Relaxed structures: WMoGe2Si2

Biaxial strain was applied to WMoGe2Si2 in the (001) plane. Positive strain is tensile. Indices refer to the conventional cell of the ordered crystal (Amm2). The atoms and the rest of the lattice relaxed, so that the only stress is the imposed one.

WMoGe2Si2 (Amm2), -0.5% biaxial strain in the (001) plane, relaxed in PBE (GPAW):
{"group": "Amm2", "cell": {"a": 4.618, "b": 4.623, "c": 8.092}, "sites": [["Ge", "2a", 0, 0, 0.336], ["Ge", "2b", 0.5, 0, 0.1644], ["Mo", "2b", 0.5, 0, 0.5047], ["Si", "2a", 0, 0, 0.6634], ["Si", "2b", 0.5, 0, 0.8362], ["W", "2a", 0, 0, 0.9953]]}

WMoGe2Si2 (Amm2), +0.5% biaxial strain in the (001) plane, relaxed in PBE (GPAW):
{"group": "Amm2", "cell": {"a": 4.665, "b": 4.67, "c": 8.058}, "sites": [["Ge", "2a", 0, 0, 0.3362], ["Ge", "2b", 0.5, 0, 0.1642], ["Mo", "2b", 0.5, 0, 0.5044], ["Si", "2a", 0, 0, 0.6633], ["Si", "2b", 0.5, 0, 0.8362], ["W", "2a", 0, 0, 0.9956]]}

WMoGe2Si2 (Amm2), +1% biaxial strain in the (001) plane, relaxed in PBE (GPAW):
{"group": "Amm2", "cell": {"a": 4.688, "b": 4.693, "c": 8.042}, "sites": [["Ge", "2a", 0, 0, 0.3363], ["Ge", "2b", 0.5, 0, 0.1642], ["Mo", "2b", 0.5, 0, 0.5043], ["Si", "2a", 0, 0, 0.6633], ["Si", "2b", 0.5, 0, 0.8363], ["W", "2a", 0, 0, 0.9957]]}

WMoGe2Si2 (Amm2), +1% biaxial strain in the (001) plane, other dimensions held, relaxed in PBE (GPAW):
{"group": "Amm2", "cell": {"a": 4.688, "b": 4.693, "c": 8.075}, "sites": [["Ge", "2a", 0, 0, 0.3364], ["Ge", "2b", 0.5, 0, 0.1641], ["Mo", "2b", 0.5, 0, 0.5045], ["Si", "2a", 0, 0, 0.6632], ["Si", "2b", 0.5, 0, 0.8364], ["W", "2a", 0, 0, 0.9955]]}
